Relaxed structures: CrP

Films of CrP with (001) faces were cut to different thicknesses. Each has the bulk's composition, and bare surfaces. The in-plane lattice was held at the bulk's, and all atoms relaxed.

The (001) surface of CrP (Pnma), 5.9 Å film, relaxed in PBEsol (VASP) (doubtful):
8
Lattice="5.2804 0 0 0 3.0164 0 0 0 18.1356" pbc="T T F"
P 4.2 2.262 6.572
Cr 2.658 0.754 7.314
Cr 0.051 0.754 7.936
P 1.658 2.262 8.725
P 3.623 0.754 9.41
Cr 5.229 2.262 10.199
Cr 2.623 2.262 10.821
P 1.081 0.754 11.564

The (001) surface of CrP (Pnma), 8.8 Å film, relaxed in PBEsol (VASP) (doubtful):
12
Lattice="5.2804 0 0 0 3.0164 0 0 0 21.0802" pbc="T T F"
P 4.226 2.262 6.559
Cr 2.675 0.754 7.324
Cr 0.071 0.754 7.908
P 1.702 2.262 8.718
P 3.64 0.754 9.439
Cr 5.256 2.262 10.163
Cr 2.615 2.262 10.918
P 0.999 0.754 11.641
P 4.342 2.262 12.362
Cr 2.711 0.754 13.172
Cr 0.034 0.754 13.756
P 1.586 2.262 14.521

The (001) surface of CrP (Pnma), 11.8 Å film, relaxed in PBEsol (VASP) (doubtful):
16
Lattice="5.2804 0 0 0 3.0164 0 0 0 24.0247" pbc="T T F"
P 4.186 2.262 6.573
Cr 2.627 0.754 7.319
Cr 0.037 0.754 7.915
P 1.668 2.262 8.723
P 3.602 0.754 9.431
Cr 5.22 2.262 10.171
Cr 2.594 2.262 10.901
P 0.962 0.754 11.626
P 4.319 2.262 12.399
Cr 2.686 0.754 13.123
Cr 0.06 0.754 13.853
P 1.678 2.262 14.594
P 3.612 0.754 15.302
Cr 5.243 2.262 16.109
Cr 2.653 2.262 16.706
P 1.095 0.754 17.452
